Relaxed structures: KLi2As

Films of KLi2As were cut with (010) or (100) faces. Each has the bulk's composition, and bare surfaces. The in-plane lattice was held at the bulk's, and all atoms relaxed.

KLi2As (Pmmn), relaxed in HSE06 (our DFT code):
{"group": "Pmmn", "origin": 2, "cell": {"a": 4.436, "b": 6.682, "c": 6.284}, "sites": [["As", "2b", 0.25, 0.75, 0.3398], ["K", "2a", 0.25, 0.25, 0.0987], ["Li", "4e", 0.25, 0.0555, 0.5948]]}

The (010) surface of KLi2As (Pmmn), 9.9 Å film, relaxed in HSE06 (our DFT code):
12
Lattice="6.2846 0 0 0 4.4356 0 0 0 22.1752" pbc="T T F"
Li 3.946 2.218 6.519
As 4.041 0 7.704
K 0.684 2.218 7.73
Li 3.7 2.218 9.059
Li 2.503 0 9.79
K 5.624 0 11.088
As 2.084 2.218 11.088
Li 2.503 0 12.385
Li 3.7 2.218 13.116
K 0.684 2.218 14.446
As 4.041 0 14.472
Li 3.946 2.218 15.656

The (010) surface of KLi2As (Pmmn), 9.9 Å film, relaxed in PBEsol (GPAW):
12
Lattice="6.2855 0 0 0 4.4502 0 0 0 22.1752" pbc="T T F"
Li 3.955 2.225 6.55
As 4.095 0 7.758
K 0.67 2.225 7.78
Li 3.724 2.225 9.117
Li 2.469 0 9.784
K 5.622 0 11.088
As 2.015 2.225 11.088
Li 2.469 0 12.392
Li 3.724 2.225 13.059
As 4.095 0 14.417
K 0.67 2.225 14.395
Li 3.955 2.225 15.625

The (010) surface of KLi2As (Pmmn), 9.9 Å film, relaxed in r2SCAN (our DFT code):
12
Lattice="6.2731 0 0 0 4.4448 0 0 0 22.1752" pbc="T T F"
Li 3.943 2.222 6.513
As 4.045 0 7.715
K 0.683 2.222 7.728
Li 3.699 2.222 9.066
Li 2.486 0 9.786
K 5.61 0 11.088
As 2.069 2.222 11.088
Li 2.486 0 12.389
Li 3.699 2.222 13.109
K 0.683 2.222 14.447
As 4.045 0 14.46
Li 3.943 2.222 15.663

The (010) surface of KLi2As (Pmmn), 9.9 Å film, relaxed in LDA (VASP):
12
Lattice="6.1202 0 0 0 4.3724 0 0 0 22.1752" pbc="T T F"
Li 3.858 2.186 6.607
As 3.983 0 7.809
K 0.666 2.186 7.831
Li 3.632 2.186 9.137
Li 2.39 0 9.805
K 5.452 0 11.088
As 1.967 2.186 11.088
Li 2.39 0 12.371
Li 3.632 2.186 13.038
K 0.666 2.186 14.344
As 3.983 0 14.366
Li 3.858 2.186 15.568

The (100) surface of KLi2As (Pmmn), 8.9 Å film, relaxed in HSE06 (our DFT code):
16
Lattice="6.6815 0 0 0 6.2846 0 0 0 19.6404" pbc="T T F"
K 3.341 0.638 6.417
Li 1.668 3.571 6.621
Li 5.013 3.571 6.621
As 0 1.815 6.717
As 3.341 4.065 8.493
Li 1.293 2.392 8.833
Li 5.388 2.392 8.833
K 0 5.583 8.779
Li 2.047 3.893 10.807
Li 4.634 3.893 10.807
K 3.341 0.702 10.861
As 0 2.219 11.148
As 3.341 4.469 12.924
Li 1.672 2.713 13.019
Li 5.009 2.713 13.019
K 0 5.646 13.223

The (100) surface of KLi2As (Pmmn), 8.9 Å film, relaxed in PBEsol (GPAW):
16
Lattice="6.5669 0 0 0 6.2855 0 0 0 19.6404" pbc="T T F"
K 3.283 0.645 6.384
Li 1.628 3.613 6.594
Li 4.939 3.613 6.594
As 0 1.785 6.696
As 3.283 4.137 8.501
Li 1.306 2.384 8.818
Li 5.261 2.384 8.818
K 0 5.609 8.784
Li 1.977 3.901 10.822
Li 4.589 3.901 10.822
K 3.283 0.677 10.857
As 0 2.149 11.139
As 3.283 4.501 12.945
Li 1.656 2.672 13.047
Li 4.911 2.672 13.047
K 0 5.64 13.257

The (100) surface of KLi2As (Pmmn), 8.9 Å film, relaxed in r2SCAN (our DFT code):
16
Lattice="6.6741 0 0 0 6.2731 0 0 0 19.6404" pbc="T T F"
K 3.337 0.646 6.396
Li 1.661 3.585 6.61
Li 5.013 3.585 6.61
As 0 1.814 6.718
As 3.337 4.075 8.496
Li 1.301 2.388 8.826
Li 5.373 2.388 8.826
K 0 5.581 8.791
K 3.337 0.692 10.849
Li 2.036 3.885 10.814
Li 4.639 3.885 10.814
As 0 2.199 11.145
As 3.337 4.46 12.922
Li 1.676 2.688 13.03
Li 4.998 2.688 13.03
K 0 5.627 13.244

The (100) surface of KLi2As (Pmmn), 8.9 Å film, relaxed in LDA (VASP):
16
Lattice="6.4836 0 0 0 6.1202 0 0 0 19.6404" pbc="T T F"
K 3.242 0.641 6.473
Li 1.6 3.535 6.641
Li 4.883 3.535 6.641
As 0 1.73 6.758
As 3.242 4.012 8.525
Li 1.286 2.315 8.838
Li 5.198 2.315 8.838
K 0 5.439 8.828
K 3.242 0.682 10.812
Li 1.956 3.805 10.802
Li 4.528 3.805 10.802
As 0 2.108 11.116
As 3.242 4.391 12.882
Li 1.642 2.585 12.999
Li 4.842 2.585 12.999
K 0 5.479 13.167
